Computed properties of Ga4PAsSb2 (I-4)

Ga4PAsSb2 was built from In4PAsSb2 (I-4; itself made from InAs by substitution) by replacing In by Ga.

Method
VASP relaxed the cell in LDA, with PBE PAW potentials (P, Ga_d, As, Sb), a 450 eV cutoff, Gaussian smearing of 0.02 eV. A copy was also relaxed with the machine-learned potential MACE-MPA-0 and r2SCAN (VASP).

Computing times, on virtual CPUs of a shared server
Method | k-points | One run
LDA (VASP) | 5×5×5 | 87 s on 1 CPU
r2SCAN (VASP) | 5×5×5 | 3.1 min on 1 CPU
MACE-MPA-0 | n/a | under 1 s on 1 CPU
One run is the wall time to compute the 8-atom cell from scratch, at fixed geometry with those k-points, plus any analysis of its bands, orbitals and charges, which differs between methods.

The formation energy's elemental references include orthorhombic P. The hardness isn't simulated, but is estimated as 0.151 times the shear modulus, by Teter's empirical rule. In tests on known covalent crystals, that was typically within 20% of the measured hardness, and at times 50% off. It leaves out the hardening of real samples by alloying, dopants and other defects.

Properties
Property | Method and value
Band gap (eV) | LDA gives 0.56, r2SCAN gives 0.90
Formation energy (eV/atom) | LDA gives −0.222, MACE-MPA-0 gives −0.259
Volume per atom (Å³) | LDA gives 24.03, MACE-MPA-0 gives 25.57, r2SCAN gives 24.87
Bulk modulus (GPa) | LDA gives 68, MACE-MPA-0 gives 56
Vickers hardness estimate (GPa) | LDA gives 6.2, MACE-MPA-0 gives 4.7
Harmonic-mean electron mass (m_e) | LDA gives 0.036

In LDA the gap is direct; the conduction edge is mainly Ga s and Sb s.

Stability
At 0 K, LDA finds no imaginary vibration at the zone centre.

Structure
The crystal is tetragonal, I-4 (No. 82), with a = 5.783 Å, c = 11.494 Å. Its sites are P 2a (0, 0, 0); As 2c (0, 1/2, 1/4); Ga 8g (0.219, 0.243, 0.1226); Sb 2b (0, 0, 1/2), 2d (1/2, 0, 1/4).